YScAl2N4 (P4mm)

YScAl2N4 was built from YScIn2N4 (P4mm; itself made from ScN by substitution) by replacing In by Al.

We optimised the atoms and lattice with plane-wave r2SCAN in VASP, keeping the symmetry. For comparison we relaxed it with PBEsol (VASP) and the machine-learned potential PET-OMat-S+D3(BJ).

Computing times, on virtual CPUs of a shared server
Method | k-points | One run
r2SCAN (VASP) | 8×8×3 | not given
r2SCAN (GPAW) | 8×8×3 | 3.1 min on 2 CPUs
PBEsol (VASP) | 8×8×3 | not given
SCAN (GPAW) | 8×8×3 | 2.9 min on 2 CPUs
PET-OMat-S+D3(BJ) | n/a | under 1 s on 1 CPU
One run is the wall time to compute the 8-atom cell from scratch, at fixed geometry with those k-points, plus any analysis of its bands, orbitals and charges, which differs between methods.

A machine-learned potential finds that this structure, once disturbed, distorts and gains at least 80 meV per atom.

Band gap (eV): r2SCAN gives 0.63, PBEsol gives 0.13
Formation energy (eV/atom): r2SCAN gives −1.570, PBEsol gives −1.480, PET-OMat-S+D3(BJ) gives −1.509
Volume per atom (Å³): r2SCAN gives 11.06, PBEsol gives 10.91, PET-OMat-S+D3(BJ) gives 10.91
Harmonic-mean hole mass (m_e): r2SCAN gives 0.39
Highest TO phonon at Γ (cm⁻¹): PBEsol gives 802, PET-OMat-S+D3(BJ) gives 806

In r2SCAN the gap is direct; the valence edge is mainly N p; the conduction edge is mainly Sc d and Y d.

At 0 K, PBEsol finds it unstable, with imaginary vibration at the zone centre (down to 197i cm⁻¹).

data_YScAl2N4
_symmetry_space_group_name_H-M 'P4mm'
_symmetry_Int_Tables_number 99
_cell_length_a 3.213
_cell_length_b 3.213
_cell_length_c 8.57
_cell_angle_alpha 90
_cell_angle_beta 90
_cell_angle_gamma 90
loop_
_atom_site_label
_atom_site_fract_x
_atom_site_fract_y
_atom_site_fract_z
N1 0 0 0.2733
N2 0.5 0.5 0.525
N3 0 0 0.7358
N4 0.5 0.5 0.9747
Sc1 0 0 0.9743
Y1 0.5 0.5 0.2608
Al1 0 0 0.5132
Al2 0.5 0.5 0.7429

Y has 6 N at 2.26 to 2.45 Å; Sc has 6 N at 2.04 to 2.56 Å; Al has 6 N at 1.87 to 2.27 Å.